Crystal record: FeInAsS (P4/nmm)

FeInAsS was modelled from FeBiAsS (P4/nmm; itself made from LaFeAsO by substitution) by replacing Bi by In.

VASP relaxed the cell in PBE, with PBE PAW potentials (S, Fe, As, In_d), a 450 eV cutoff, Gaussian smearing of 0.1 eV.

Computing times, on virtual CPUs of a shared server
Method | k-points | One run
PBE (VASP) | 8×8×4 | 4.3 min on 2 CPUs
One run is the wall time to compute the 8-atom cell from scratch, at fixed geometry with those k-points, plus any analysis of its bands, orbitals and charges, which differs between methods.

The cell's proportions changed by 46% as it relaxed. A machine-learned potential finds that this structure, once disturbed, distorts and gains at least 140 meV per atom. The density of states is a broadened average over interpolated bands, and can be 20% or more from the value at the Fermi level itself. The formation energy's elemental references include the S8 molecule. Bulk FeInAsS was computed with parallel spins. At its relaxed geometry under PBE, one antiparallel start ends about 60 meV per magnetic atom higher, and no other order was tried.

The crystal is tetragonal (P4/nmm). Its primitive cell in fractional coordinates:
a, b, c = 4.997, 4.997, 6.382 Å; α, β, γ = 90°, 90°, 90°
S 0 0 0
S 0.5 0.5 0
Fe 0 0 0.5
Fe 0.5 0.5 0.5
As 0.5 0 0.5644
As 0 0.5 0.4356
In 0.5 0 0.142
In 0 0.5 0.858

Formation energy (eV/atom): PBE gives 0.045
Spin moment per atom (μB): PBE gives 0.78
Volume per atom (Å³): PBE gives 19.92
Density of states at E_F (states/eV per atom): PBE gives 0.68

It has no band gap in PBE, and the states at the Fermi level are mainly Fe d. The machine-learned potential SevenNet-l3i5 has no result, as it relaxes the crystal to another structure.

In PBE it is unstable against its elements.